Trigonal Cu3Al2S6 from first principles

Cu3Al2S6 was built from Zn3Al2S6 (R3) by replacing Zn by Cu.

We optimised the atoms and lattice with plane-wave r2SCAN in VASP, keeping the symmetry. For comparison we relaxed it with PBEsol (VASP) and the machine-learned potential SevenNet-l3i5.

Computing times, on virtual CPUs of a shared server
Method | k-points | One run
r2SCAN (VASP) | 6×6×6 | not given
r2SCAN (GPAW) | 6×6×6 | 3.9 min on 8 CPUs
PBEsol (VASP) | 6×6×6 | not given
LAK (VASP) | 6×6×6 | not given
SevenNet-l3i5 | n/a | under 1 s on 1 CPU
One run is the wall time to compute the 11-atom cell from scratch, at fixed geometry with those k-points, plus any analysis of its bands, orbitals and charges, which differs between methods.

The density of states is a broadened average over interpolated bands, and can be 20% or more from the value at the Fermi level itself. The formation energy's elemental references include the S8 molecule.

data_Cu3Al2S6
_symmetry_space_group_name_H-M 'R3'
_symmetry_Int_Tables_number 146
_cell_length_a 6.349
_cell_length_b 6.349
_cell_length_c 18.194
_cell_angle_alpha 90
_cell_angle_beta 90
_cell_angle_gamma 120
loop_
_atom_site_label
_atom_site_fract_x
_atom_site_fract_y
_atom_site_fract_z
Al1 0 0 0.0009
Al2 0 0 0.3355
S1 0.3376 0.0049 0.0408
S2 0 0 0.2093
S3 0 0 0.5393
S4 0 0 0.8753
Cu1 0.0095 0.3411 0.167

Property | r2SCAN | PBEsol | SevenNet-l3i5
Formation energy (eV/atom) | −0.693 | −0.570 | −0.563
Volume per atom (Å³) | 19.24 | 18.70 | 19.68
Bulk modulus (GPa) | n/a | n/a | 46
Density of states within 0.4 eV of E_F (states/eV per atom) | 0.53 | 0.52 | n/a

It has no band gap in r2SCAN, and the states at the Fermi level are mainly Cu d and S p.

At 0 K, SevenNet-l3i5 finds no imaginary vibration at the zone centre.